Relaxed structures: Ba2CuSi2O7

In Ba2CuSi2O7, one O atom in 28 (site 1 of 3) was replaced by N, S or Cl. All runs used one cell of 48 atoms, in which the atoms and the lattice relaxed.

Ba2CuSi2O7 (P-421m), spin-polarized, relaxed in r2SCAN:
{"group": "P-42_1m", "cell": {"a": 8.331, "c": 5.281}, "sites": [["Ba", "4e", 0.1672, 0.6672, 0.4917], ["Cu", "2a", 0, 0, 0], ["O", "2c", 0, 0.5, 0.8716], ["O", "4e", 0.1339, 0.3661, 0.2799], ["O", "8f", 0.0788, 0.1974, 0.8459], ["Si", "4e", 0.1342, 0.3658, 0.9765]]}

N substituting for O (site 1 of 3) in Ba2CuSi2O7 (P-421m), 1 in 28, spin-polarized, relaxed in r2SCAN:
{"group": "Imm2", "cell": {"a": 11.779, "b": 11.801, "c": 10.605}, "sites": [["Ba", "4c", 0.1664, 0, 0.995], ["Ba", "4c", 0.1667, 0, 0.4924], ["Ba", "4d", 0, 0.3332, 0.5032], ["Ba", "4d", 0, 0.3341, 0.0052], ["Cu", "8e", 0.2493, 0.2496, 0.2507], ["N", "2a", 0, 0, 0.6811], ["O", "2a", 0, 0, 0.1862], ["O", "2b", 0, 0.5, 0.3133], ["O", "2b", 0, 0.5, 0.8132], ["O", "4c", 0.1341, 0.5, 0.6097], ["O", "4c", 0.1352, 0.5, 0.1108], ["O", "4d", 0, 0.1351, 0.3885], ["O", "4d", 0, 0.1378, 0.8923], ["O", "8e", 0.1119, 0.1907, 0.1724], ["O", "8e", 0.1124, 0.1931, 0.6761], ["O", "8e", 0.1904, 0.3881, 0.3274], ["O", "8e", 0.191, 0.3885, 0.8262], ["Si", "4c", 0.1342, 0.5, 0.7609], ["Si", "4c", 0.1346, 0.5, 0.2618], ["Si", "4d", 0, 0.1344, 0.2374], ["Si", "4d", 0, 0.1361, 0.7406]]}

N substituting for O (site 1 of 3) in Ba2CuSi2O7 (P-421m), 1 in 28, spin-polarized, relaxed in PBEsol:
{"group": "Imm2", "cell": {"a": 11.73, "b": 11.762, "c": 10.518}, "sites": [["Ba", "4c", 0.1657, 0, 0.4939], ["Ba", "4c", 0.1658, 0, 0.9941], ["Ba", "4d", 0, 0.3336, 0.5033], ["Ba", "4d", 0, 0.334, 0.0045], ["Cu", "8e", 0.25, 0.2498, 0.2497], ["N", "2a", 0, 0, 0.6793], ["O", "2a", 0, 0, 0.1842], ["O", "2b", 0, 0.5, 0.3157], ["O", "2b", 0, 0.5, 0.8152], ["O", "4c", 0.1342, 0.5, 0.608], ["O", "4c", 0.1348, 0.5, 0.1088], ["O", "4d", 0, 0.1351, 0.3905], ["O", "4d", 0, 0.1375, 0.8944], ["O", "8e", 0.1124, 0.1956, 0.6749], ["O", "8e", 0.1125, 0.1919, 0.1707], ["O", "8e", 0.1916, 0.3875, 0.3288], ["O", "8e", 0.1925, 0.3881, 0.8282], ["Si", "4c", 0.135, 0.5, 0.7611], ["Si", "4c", 0.1351, 0.5, 0.2617], ["Si", "4d", 0, 0.1345, 0.7404], ["Si", "4d", 0, 0.135, 0.2375]]}

S substituting for O (site 1 of 3) in Ba2CuSi2O7 (P-421m), 1 in 28, spin-polarized, relaxed in r2SCAN:
48
Lattice="8.4496 -0.0139 5.4449 0.1135 8.3221 5.2446 -8.3221 -0.1135 5.2446" pbc="T T T"
Ba -1.322 2.786 2.718
O 1.257 2.959 3.767
O -1.548 0.617 4.487
O -3.5 2.404 4.462
S 3.688 0.528 4.745
Si -2.971 1.018 5.155
Si 5.597 1.224 5.433
Si 1.278 2.938 5.379
Cu 4.346 4.203 5.426
Si -0.991 5.207 5.386
O 0.138 4.078 5.9
O 0.788 1.552 6.092
O 2.664 3.428 6.092
O -2.387 4.703 6.08
O -0.487 6.603 6.08
O -2.988 1.067 6.761
O 3.149 7.204 6.761
O 5.59 1.01 7.02
Ba -5.598 1.378 7.351
Ba 2.917 1.299 7.923
Ba -2.62 6.836 7.864
Ba -1.277 2.706 7.95
Ba -6.892 5.424 7.963
Ba 1.51 5.493 7.95
Ba 5.663 6.989 8.047
O 1.174 3.042 9.05
O 7.407 5.245 9.23
O -1.035 5.25 9.179
O -4.723 5.651 9.731
O -6.51 7.602 9.707
O -1.555 0.339 9.86
O 3.877 5.771 9.86
O -3.979 8.195 9.883
O -2.81 2.631 10.15
O 1.585 7.025 10.15
Si -5.125 7.073 10.4
Cu 4.389 4.085 10.648
Si 1.154 3.061 10.652
Si 3.105 6.941 10.677
Cu 0.126 8.192 10.671
Si -1.056 5.272 10.786
O 0.693 1.626 11.299
O 2.589 3.523 11.299
O 0.072 4.144 11.313
O -2.461 4.885 11.519
O -0.669 6.677 11.519
O 3.319 6.948 12.264
Cu 0.245 8.149 15.893

S substituting for O (site 1 of 3) in Ba2CuSi2O7 (P-421m), 1 in 28, spin-polarized, relaxed in PBEsol:
48
Lattice="8.422 -0.0183 5.4031 0.1137 8.2899 5.1966 -8.2899 -0.1137 5.1966" pbc="T T T"
Ba -1.315 2.772 2.691
O 1.256 2.944 3.71
O -1.518 0.628 4.433
O -3.487 2.402 4.403
S 3.645 0.554 4.706
Si -2.95 1.017 5.108
Si 1.287 2.913 5.329
Si -0.986 5.186 5.335
Si 5.572 1.213 5.397
Cu 4.332 4.176 5.381
O 0.144 4.055 5.866
O -2.384 4.68 6.043
O -0.48 6.584 6.043
O 0.796 1.528 6.059
O 2.672 3.404 6.059
O -2.98 1.062 6.722
O 3.138 7.179 6.722
O 5.556 0.994 6.992
Ba -5.575 1.371 7.265
Ba -2.607 6.807 7.79
Ba 2.913 1.286 7.854
Ba -1.268 2.695 7.877
Ba -6.862 5.401 7.888
Ba 1.504 5.468 7.877
Ba 5.637 6.967 7.982
O 1.17 3.03 8.947
O -1.021 5.221 9.072
O 7.387 5.216 9.131
O -4.719 5.604 9.629
O -6.492 7.573 9.6
O -1.558 0.308 9.766
O 3.891 5.758 9.766
O -3.953 8.153 9.773
O -2.764 2.631 10.066
O 1.569 6.964 10.066
Si -5.107 7.036 10.305
Si 1.153 3.047 10.555
Cu 4.38 4.069 10.556
Si 3.101 6.918 10.594
Cu 0.137 8.158 10.577
Si -1.054 5.254 10.685
O 0.689 1.608 11.212
O 2.592 3.511 11.212
O 0.072 4.127 11.239
O -2.466 4.878 11.428
O -0.679 6.665 11.428
O 3.32 6.933 12.188
Cu 0.245 8.11 15.753

S substituting for O (site 1 of 3) in Ba2CuSi2O7 (P-421m), 1 in 28, spin-polarized, relaxed in HSE06:
48
Lattice="8.4402 -0.0108 5.4691 0.1135 8.3159 5.2726 -8.3159 -0.1135 5.2726" pbc="T T T"
Ba -1.314 2.778 2.749
O 1.253 2.96 3.813
O -1.564 0.599 4.505
O -3.473 2.418 4.465
S 3.697 0.516 4.762
Si -2.979 1.029 5.167
Si 5.6 1.235 5.433
Si 1.274 2.939 5.423
Si -0.993 5.206 5.435
O 0.136 4.077 5.952
O 0.785 1.552 6.13
O 2.661 3.428 6.13
O -2.389 4.709 6.127
O -0.496 6.602 6.127
O -2.995 1.086 6.773
O 3.127 7.208 6.773
O 5.603 1.033 7.02
Ba -5.591 1.374 7.413
Ba 2.911 1.302 7.929
Ba -2.624 6.837 7.908
Ba -1.276 2.71 8.002
Ba -6.881 5.413 8.022
Ba 1.503 5.489 8.002
Ba 5.663 6.979 8.08
O 1.182 3.031 9.121
O 7.401 5.241 9.304
O -1.047 5.26 9.255
O -6.521 7.572 9.738
O -4.702 5.663 9.778
O -1.544 0.361 9.887
O 3.851 5.757 9.887
O -4.002 8.215 9.923
O -2.839 2.628 10.155
O 1.584 7.052 10.155
Si -5.132 7.079 10.44
Si 1.166 3.047 10.723
Cu -3.97 4.098 10.722
Cu 4.386 4.085 10.703
Si 3.091 6.929 10.705
Cu 0.115 8.183 10.722
Si -1.052 5.264 10.861
O 0.712 1.614 11.375
O 2.598 3.501 11.375
O 0.08 4.133 11.376
O -2.45 4.866 11.598
O -0.654 6.662 11.598
O 3.293 6.926 12.293
Cu 0.241 8.143 15.976

Cl substituting for O (site 1 of 3) in Ba2CuSi2O7 (P-421m), 1 in 28, spin-polarized, relaxed in r2SCAN:
48
Lattice="8.3569 0.0964 5.2723 -0.0063 8.4596 5.4339 -8.4596 0.0063 5.4339" pbc="T T T"
Cu 0.064 0.048 0.09
Ba -1.369 2.855 2.861
O 1.102 3.129 3.915
O -1.802 0.625 4.495
O -3.513 2.63 4.58
O -4.344 0.122 4.711
Si -3.148 1.187 5.228
Si 5.485 1.554 5.318
Cu -0.091 0.115 5.352
Cu 4.117 4.322 5.352
Si 1.045 3.187 5.518
Cu -4.277 4.174 5.524
Si -1.24 5.472 5.49
O -0.1 4.332 5.991
O 0.531 1.812 6.232
O 2.419 3.7 6.232
O -2.63 5.004 6.204
O -0.772 6.861 6.204
O -7.626 1.602 6.354
O -5.824 3.404 6.354
O -3.09 1.15 6.837
O 3.081 7.321 6.837
O 5.224 1.411 6.872
Ba 2.674 1.557 7.961
Ba -1.446 2.898 8.005
Ba 1.333 5.677 8.005
Ba -5.632 1.41 8.093
Ba -2.846 7.077 8.104
Ba -7.083 5.607 8.295
O -1.101 5.332 9.191
O 7.124 5.56 9.151
O 1.106 3.125 9.289
O -3.825 2.58 9.875
O -4.854 6.04 9.929
O 1.652 8.057 9.875
O -6.858 7.751 10.014
Cl 4.693 7.991 10.105
O -1.527 1.291 10.16
O 2.94 5.758 10.16
Si -5.415 7.386 10.662
Si -1.072 5.303 10.797
Si 2.671 7.206 10.752
Si 1.131 3.1 10.895
O 0.014 4.218 11.444
O -2.495 4.834 11.458
O -0.602 6.727 11.458
O 2.814 7.467 12.306
Ba -2.771 7.002 12.885

Cl substituting for O (site 1 of 3) in Ba2CuSi2O7 (P-421m), 1 in 28, spin-polarized, relaxed in PBEsol:
48
Lattice="8.3194 0.0952 5.2305 -0.0088 8.4234 5.3935 -8.4234 0.0088 5.3935" pbc="T T T"
Cu 0.055 0.047 0.091
Ba -1.364 2.843 2.837
O 1.095 3.117 3.864
O -1.776 0.621 4.442
O -3.479 2.637 4.536
O -4.326 0.123 4.652
Si -3.125 1.185 5.187
Cu -0.086 0.115 5.31
Si 5.453 1.551 5.281
Cu 4.097 4.298 5.31
Si 1.045 3.167 5.474
Cu -4.258 4.165 5.484
Si -1.242 5.454 5.452
O -0.1 4.312 5.967
O 0.531 1.788 6.199
O 2.424 3.681 6.199
O -2.632 4.989 6.181
O -0.777 6.844 6.181
O -7.585 1.585 6.318
O -5.787 3.382 6.318
O -3.071 1.134 6.804
O 5.187 1.4 6.843
O 3.078 7.283 6.804
Ba 2.659 1.553 7.902
Ba -1.442 2.889 7.94
Ba 1.322 5.654 7.94
Ba -5.603 1.4 8.026
Ba -2.839 7.051 8.034
Ba -7.054 5.585 8.23
O -1.1 5.312 9.096
O 7.095 5.532 9.063
O 1.089 3.123 9.194
O -3.831 2.575 9.785
O -4.833 5.997 9.835
O 1.637 8.043 9.785
O -6.849 7.7 9.93
Cl 4.683 7.944 10.029
O -1.511 1.311 10.078
O 2.901 5.723 10.078
Si -5.396 7.345 10.581
Si -1.075 5.287 10.708
Si 2.652 7.183 10.675
Si 1.125 3.087 10.807
O 0.008 4.204 11.38
O -2.504 4.815 11.378
O -0.603 6.716 11.378
O 2.803 7.448 12.236
Ba -2.76 6.972 12.787

Cl substituting for O (site 1 of 3) in Ba2CuSi2O7 (P-421m), 1 in 28, spin-polarized, relaxed in HSE06:
48
Lattice="8.3568 0.0948 5.3 -0.0023 8.4539 5.4536 -8.4539 0.0023 5.4536" pbc="T T T"
Cu 0.065 0.046 0.089
Ba -1.383 2.861 2.878
O 1.085 3.145 3.954
O -1.826 0.611 4.469
O -3.491 2.644 4.616
O -4.375 0.154 4.725
Si -3.146 1.182 5.235
Si 5.489 1.555 5.322
Cu -0.097 0.12 5.377
Cu 4.11 4.328 5.377
Cu -4.27 4.168 5.543
Si -1.246 5.477 5.525
Si 1.032 3.198 5.557
O -0.112 4.342 6.039
O -2.641 5.013 6.232
O -0.782 6.871 6.232
O 0.527 1.825 6.273
O 2.405 3.703 6.273
O -7.6 1.577 6.367
O -5.798 3.379 6.367
O -3.063 1.136 6.841
O 3.095 7.294 6.841
O 5.222 1.432 6.874
Ba 2.672 1.558 7.957
Ba -5.627 1.406 8.129
Ba -1.436 2.887 8.053
Ba 1.344 5.667 8.053
Ba -2.838 7.068 8.163
Ba -7.085 5.616 8.332
O 7.12 5.562 9.217
O 1.13 3.101 9.339
O -1.092 5.323 9.27
O -3.794 2.562 9.87
O -4.834 6.059 9.923
O 1.668 8.024 9.87
O -6.867 7.723 10.07
Cl 4.691 7.991 10.137
O -1.515 1.263 10.202
O 2.967 5.745 10.202
Si -5.405 7.378 10.688
Si 2.674 7.196 10.776
Si 1.152 3.078 10.943
Si -1.055 5.285 10.878
O 0.04 4.191 11.499
O -2.467 4.814 11.553
O -0.584 6.698 11.553
O 2.796 7.463 12.327
Ba -2.756 6.986 12.94
